Computed properties of In8Al2P6SbAs3 (Pm)

In8Al2P6SbAs3 was built from In4AlP3As2 (R3m; itself made from InP by substitution) by replacing 25% of the As by Sb in an ordered pattern.

How was it computed?
LDA: plane-wave DFT (VASP), gave the structure
PET-MAD-S 1.6: machine-learned potential, relaxed for itself
r2SCAN: meta-GGA DFT (VASP), at the LDA geometry

Computing times, on virtual CPUs of a shared server
Method | k-points | One run
LDA (VASP) | 5×3×1 | 7.6 min on 2 CPUs
r2SCAN (VASP) | 5×3×1 | 6.6 min on 8 CPUs
PET-MAD-S 1.6 | n/a | under 1 s on 1 CPU
One run is the wall time to compute the 20-atom cell from scratch, at fixed geometry with those k-points, plus any analysis of its bands, orbitals and charges, which differs between methods.

The formation energy's elemental references include orthorhombic P.

Where are the atoms?
The crystal is monoclinic (Pm). Its primitive cell in fractional coordinates:
a, b, c = 4.152, 7.204, 17.212 Å; α, β, γ = 98.02°, 90°, 90°
Al 0 0.8 0.4024
Al 0.5 0.3014 0.3992
P 0.5 0.9536 0.3651
P 0 0.4567 0.3621
P 0 0.2492 0.7451
P 0.5 0.7494 0.7485
P 0.5 0.1519 0.9427
P 0 0.6445 0.945
Sb 0 0.0506 0.1492
As 0.5 0.5497 0.1517
As 0 0.8473 0.5449
As 0.5 0.3491 0.5421
In 0 0.9949 0.9871
In 0.5 0.4999 0.9969
In 0.5 0.8906 0.217
In 0 0.4153 0.2133
In 0 0.2 0.5973
In 0.5 0.6992 0.6004
In 0.5 0.1005 0.7941
In 0 0.5963 0.7961

What is known of its stability?
At 0 K, PET-MAD-S 1.6 finds no imaginary vibration in a supercell of 40 atoms.

What does the calculation predict?
Method | Band gap (eV) | Formation energy (eV/atom) | Volume per atom (Å³) | Bulk modulus (GPa)
LDA | 0.00 | −0.218 | 25.49 | n/a
PET-MAD-S 1.6 | n/a | −0.376 | 26.24 | 62
r2SCAN | 0.27 | n/a | n/a | n/a

It has no band gap in LDA.